Orthorhombic Ti3Co2Si3 from first principles

The starting structure is that of Zr3Co2Si3 (Cmcm), with Zr replaced by Ti.

How was it computed?
Structure relaxed by PBE in a DFT program. Relaxed separately: the machine-learned potential SevenNet-l3i5 and r2SCAN.

Computing times, on virtual CPUs of a shared Intel Xeon (Granite Rapids) server
Method | k-points | One run
PBE | 9×9×3 | 2.8 min on 1 CPU
r2SCAN | 9×9×3 | 2.2 min on 1 CPU
SevenNet-l3i5 | n/a | under 1 s on 1 CPU
One run is the wall time to compute the 16-atom cell from scratch, at fixed geometry with those k-points, plus any analysis of its bands, orbitals and charges, which differs between methods.

The density of states is a broadened average over interpolated bands, and can be 20% or more from the value at the Fermi level itself. The properties listed below are for a state with no moment on Co.

Where are the atoms?
The crystal is orthorhombic, Cmcm (No. 63), with a = 3.691 Å, b = 9.682 Å, c = 12.236 Å. Its sites are Si 8f (0, 0.393, 0.0449), 4c (0, 0.655, 1/4); Ti 8f (0, 0.072, 0.1152), 4c (0, 0.357, 1/4); Co 8f (0, 0.224, 0.5837).

What does the calculation predict?
Property | PBE | SevenNet-l3i5 | r2SCAN
Formation energy (eV/atom) | −0.772 | −0.840 | −0.747
Volume per atom (Å³) | 13.66 | 13.58 | 13.42
Bulk modulus (GPa) | n/a | 169 | n/a
Density of states within 0.4 eV of E_F (states/eV per atom) | 0.81 | n/a | 0.73

It has no band gap in PBE, and the states at the Fermi level are mainly Ti d and Co d.

What is known of its stability?
At 0 K, SevenNet-l3i5 finds no imaginary vibration in a supercell of 64 atoms.